Trigonal InBiS2 from first principles

InBiS2 was built from TlBiS2 (R-3m) by replacing Tl by In.

Our DFT code relaxed the cell in r2SCAN, with our DFT code's soft PAW datasets, plane waves to 500 eV, Gaussian smearing of 0.02 eV. A copy was also relaxed with the hybrid HSE06 (our DFT code), PBEsol (our DFT code) and the machine-learned potential PET-OMat-S.

Computing times, on virtual CPUs of a shared AMD EPYC server
Method | k-points | One run
r2SCAN (our DFT code) | 8×8×8 | 22 s on 1 CPU
r2SCAN (VASP) | 8×8×8 | not given
PBEsol (our DFT code) | 8×8×8 | 14 s on 1 CPU
mBEEF (VASP) | 8×8×8 | not given
r2SCANh (our DFT code) | 4×4×4 | 40 s on 1 CPU
HSE06 (our DFT code) | 4×4×4 | 29 s on 1 CPU
PET-OMat-S | n/a | under 1 s on 1 CPU
One run is the wall time to compute the 4-atom cell from scratch, at fixed geometry with those k-points, plus any analysis of its bands, orbitals and charges, which differs between methods. Semilocal runs correct the energies, forces and stresses of r2SCANh (our DFT code) and HSE06 (our DFT code) for a coarse k-mesh, and a single run's time leaves them out.

Spin-orbit coupling is left out of the properties listed below, though the crystal holds Bi. The formation energy's elemental references include the S8 molecule. The HSE06 k-mesh is coarse, which can put its gap about 0.1 eV off.

The crystal is trigonal (R-3m). Its primitive cell in extended XYZ format, in Å:
4
Lattice="2.0588 3.5659 0 -2.0588 3.5659 0 0 -2.3772 7.1464" pbc="T T T"
S 0 0 5.165
S 0 4.754 1.981
In 0 0 0
Bi 0 2.377 3.573

In has 6 S at 3.09 Å; Bi has 6 S at 2.86 Å.

Property | r2SCAN | HSE06 | PBEsol | PET-OMat-S
Band gap (eV) | 0.00 | 0.21 | 0.00 | n/a
Formation energy (eV/atom) | −0.420 | −0.336 | −0.383 | −0.357
Volume per atom (Å³) | 26.23 | 26.45 | 24.85 | 26.83
Bulk modulus (GPa) | n/a | n/a | 42 | 42
Shear modulus (GPa) | n/a | n/a | 23 | 18
Debye temperature from elasticity (K) | n/a | n/a | 212 | 190

It has no band gap in r2SCAN. r2SCAN+rVV10+SOC in our DFT code has no result, as it relaxes the crystal to another structure.

At 0 K, r2SCAN finds no imaginary vibration at the zone centre.